SrMgTe2 (P4/mmm)

This crystal was modelled from MgSe (Fm-3m) by replacing 50% of the Mg by Sr in an ordered pattern, then replacing Se by Te.

We optimised the atoms and lattice with plane-wave r2SCAN in VASP, keeping the symmetry. For comparison we relaxed it with PBEsol (GPAW) and the machine-learned potential MACE-MPA-0.

Computing times, on virtual CPUs of a shared Intel Xeon server
Method | k-points | One run
r2SCAN (VASP) | 7×7×5 | not given
r2SCAN (GPAW) | 7×7×5 | 3.4 min on 2 CPUs
PBEsol (GPAW) | 7×7×5 | 1.8 min on 2 CPUs
r2SCAN+rVV10 (VASP) | 7×7×5 | not given
MACE-MPA-0 | n/a | under 1 s on 1 CPU
One run is the wall time to compute the 4-atom cell from scratch, at fixed geometry with those k-points, plus any analysis of its bands, orbitals and charges, which differs between methods.

A machine-learned potential finds that this structure, once disturbed, distorts and gains at least 45 meV per atom. Spin-orbit coupling is left out of the properties listed below, though the crystal holds Te.

The crystal is tetragonal (P4/mmm). Its primitive cell in extended XYZ format, in Å:
4
Lattice="3.1986 0 3.1986 3.1986 0 -3.1986 0 6.4033 0" pbc="T T T"
Sr 0 0 0
Mg 3.199 3.202 0
Te 0 3.202 0
Te 3.199 0 0

Sr has 6 Te at 3.20 Å; Mg has 6 Te at 3.20 Å.

Property | Method and value
Band gap (eV) | r2SCAN gives 0.50, PBEsol gives 0.04
Formation energy (eV/atom) | r2SCAN gives −1.374, PBEsol gives −1.155, MACE-MPA-0 gives −1.187
Volume per atom (Å³) | r2SCAN gives 32.76, PBEsol gives 31.68, MACE-MPA-0 gives 33.05
Bulk modulus (GPa) | PBEsol gives 40, MACE-MPA-0 gives 37
Harmonic-mean electron mass (m_e) | r2SCAN gives 0.216
Harmonic-mean hole mass (m_e) | r2SCAN gives 0.29

In r2SCAN the gap is indirect; the valence edge is mainly Te p; the conduction edge is mainly Mg s. The hybrid PBE0@PBE in the program GPAW has no result, as it needs a gap in the underlying bands, and they have none.

At 0 K, PBEsol finds it unstable, with imaginary vibration at the zone centre (down to 38i cm⁻¹).